Computed properties of Tl2RbBiI6 (Fm-3m)

Tl2RbBiI6 was built from Cs2RbBiI6 (Fm-3m) by replacing Cs by Tl.

Method
We optimised the atoms and lattice with plane-wave PBEsol in GPAW, keeping the symmetry. We then ran the hybrid PBE0 (VASP) on the result. For comparison we relaxed it with the machine-learned potential SevenNet-0.

Computing times, on virtual CPUs of a shared server
Method | k-points | One run
PBEsol (GPAW) | 4×4×4 | 2 min on 2 CPUs
r2SCAN (VASP) | 4×4×4 | not given
PBE0 (VASP) | 2×2×2 | not given
SevenNet-0 | n/a | under 1 s on 1 CPU
One run is the wall time to compute the 10-atom cell from scratch, at fixed geometry with those k-points, plus any analysis of its bands, orbitals and charges, which differs between methods.

A machine-learned potential finds that this structure, once disturbed, distorts and gains at least 136 meV per atom. Spin-orbit coupling is left out of the properties listed below, though the crystal holds Bi, I and Tl. The formation energy's elemental references include the I2 molecule.

Structure
The crystal is cubic (Fm-3m). Its primitive cell in extended XYZ format, in Å:
10
Lattice="0 6.3319 6.3319 6.3319 0 6.3319 6.3319 6.3319 0" pbc="T T T"
Rb 6.332 6.332 6.332
I 3.016 6.332 6.332
I 6.332 6.332 3.016
I 9.648 6.332 6.332
I 6.332 3.016 6.332
I 6.332 9.648 6.332
I 6.332 6.332 9.648
Tl 9.498 9.498 9.498
Tl 3.166 3.166 3.166
Bi 0 0 0

Rb has 6 I at 3.32 Å; Bi has 6 I at 3.02 Å.

Stability
At 0 K, PBEsol finds it unstable, with imaginary vibration at the zone centre (down to 40i cm⁻¹).

Properties
Property | PBEsol | PBE0 | SevenNet-0
Band gap (eV) | 2.46 | 4.02 | n/a
Formation energy (eV/atom) | −0.697 | n/a | −0.726
Volume per atom (Å³) | 50.77 | n/a | 54.17
Harmonic-mean electron mass (m_e) | 0.590 | n/a | n/a
Highest TO phonon at Γ (cm⁻¹) | 134 | n/a | 127

In PBEsol the gap is direct; the valence edge is mainly I p; the conduction edge is mainly Tl p.